Relaxed structures: In3GaSe2S2

In strained In3GaSe2S2, one Ga atom in 4 was replaced by Al, Zn or Cd. All runs used one cell of 32 atoms, in which the atoms and the lattice normal to the strained plane relaxed.

In3GaSe2S2 (P3m1), under -3% of biaxial strain in the (0001) plane, relaxed in PBE+D3(BJ) (GPAW):
{"group": "P3m1", "cell": {"a": 3.77, "c": 16.599}, "sites": [["Ga", "1a", 0, 0, 0.1736], ["In", "1a", 0, 0, 0.3311], ["In", "1c", "2/3", "1/3", 0.6606], ["In", "1c", "2/3", "1/3", 0.8276], ["S", "1a", 0, 0, 0.5858], ["S", "1c", "2/3", "1/3", 0.406], ["Se", "1a", 0, 0, 0.9137], ["Se", "1c", "2/3", "1/3", 0.1017]]}

Al substituting for Ga in In3GaSe2S2 (P3m1), under -3% of biaxial strain in the (0001) plane, 1 in 4, relaxed in PBE+D3(BJ) (GPAW):
{"group": "P3m1", "cell": {"a": 7.54, "c": 16.609}, "sites": [["Al", "1a", 0, 0, 0.8339], ["Ga", "3d", 0.0018, 0.5009, 0.8246], ["In", "1a", 0, 0, 0.6739], ["In", "1b", "1/3", "2/3", 0.1727], ["In", "1b", "1/3", "2/3", 0.3396], ["In", "3d", 0.3333, 0.1667, 0.3394], ["In", "3d", 0.3335, 0.1668, 0.1725], ["In", "3d", 0.5007, 0.0014, 0.667], ["S", "1a", 0, 0, 0.414], ["S", "1b", "1/3", "2/3", 0.5934], ["S", "3d", 0.3295, 0.1647, 0.5939], ["S", "3d", 0.5001, 0.0002, 0.4141], ["Se", "1a", 0, 0, 0.0865], ["Se", "1b", "1/3", "2/3", 0.8978], ["Se", "3d", 0.0003, 0.5001, 0.0864], ["Se", "3d", 0.3354, 0.1677, 0.8982]]}

Zn substituting for Ga in In3GaSe2S2 (P3m1), under -3% of biaxial strain in the (0001) plane, 1 in 4, spin-polarized, relaxed in PBE+D3(BJ) (GPAW):
{"group": "P3m1", "cell": {"a": 7.54, "c": 16.31}, "sites": [["Ga", "3d", 0.5029, 0.0058, 0.829], ["In", "1a", 0, 0, 0.6736], ["In", "1b", "1/3", "2/3", 0.1699], ["In", "1b", "1/3", "2/3", 0.3402], ["In", "3d", 0.3334, 0.1667, 0.3399], ["In", "3d", 0.3335, 0.1667, 0.1699], ["In", "3d", 0.5015, 0.0031, 0.6687], ["S", "1a", 0, 0, 0.4156], ["S", "1b", "1/3", "2/3", 0.5946], ["S", "3d", 0.331, 0.1655, 0.5926], ["S", "3d", 0.5001, 0.0002, 0.4158], ["Se", "1a", 0, 0, 0.0828], ["Se", "1b", "1/3", "2/3", 0.8971], ["Se", "3d", 0.3337, 0.1668, 0.8996], ["Se", "3d", 0.5, 0, 0.0826], ["Zn", "1a", 0, 0, 0.8323]]}

Cd substituting for Ga in In3GaSe2S2 (P3m1), under -3% of biaxial strain in the (0001) plane, 1 in 4, spin-polarized, relaxed in PBE+D3(BJ) (GPAW):
{"group": "P3m1", "cell": {"a": 7.54, "c": 16.402}, "sites": [["Cd", "1a", 0, 0, 0.8213], ["Ga", "3d", 0.5054, 0.0108, 0.8315], ["In", "1a", 0, 0, 0.6575], ["In", "1b", "1/3", "2/3", 0.1707], ["In", "1b", "1/3", "2/3", 0.3399], ["In", "3d", 0.3334, 0.1667, 0.1706], ["In", "3d", 0.3338, 0.1669, 0.3396], ["In", "3d", 0.5028, 0.0055, 0.6713], ["S", "1a", 0, 0, 0.4147], ["S", "1b", "1/3", "2/3", 0.5989], ["S", "3d", 0.0001, 0.5, 0.4153], ["S", "3d", 0.3422, 0.1711, 0.5892], ["Se", "1a", 0, 0, 0.0839], ["Se", "1b", "1/3", "2/3", 0.8956], ["Se", "3d", 0.0002, 0.5001, 0.0838], ["Se", "3d", 0.3404, 0.1702, 0.9045]]}
